Relaxed structures: Ba4Hf3O10

In Ba4Hf3O10, every Ba atom was replaced by Ca or Pb. Each began in the structure of Ba4Hf3O10, and the atoms and the lattice relaxed within its symmetry.

Pb4Hf3O10 (I4/mmm), held on the lattice of Ba4Hf3O10, relaxed in r2SCAN (VASP):
{"group": "I4/mmm", "cell": {"a": 4.162, "c": 30.106}, "sites": [["Hf", "2a", 0, 0, 0], ["Hf", "4e", 0, 0, 0.1402], ["O", "4c", 0, 0.5, 0], ["O", "4e", 0, 0, 0.07], ["O", "4e", 0, 0, 0.2109], ["O", "8g", 0, 0.5, 0.1395], ["Pb", "4e", 0, 0, 0.2933], ["Pb", "4e", 0, 0, 0.4303]]}

Pb4Hf3O10 (I4/mmm), held on the lattice of Ba4Hf3O10, relaxed in PBEsol (VASP):
{"group": "I4/mmm", "cell": {"a": 4.144, "c": 29.884}, "sites": [["Hf", "2a", 0, 0, 0], ["Hf", "4e", 0, 0, 0.1406], ["O", "4c", 0, 0.5, 0], ["O", "4e", 0, 0, 0.0702], ["O", "4e", 0, 0, 0.2116], ["O", "8g", 0, 0.5, 0.1397], ["Pb", "4e", 0, 0, 0.2934], ["Pb", "4e", 0, 0, 0.4302]]}
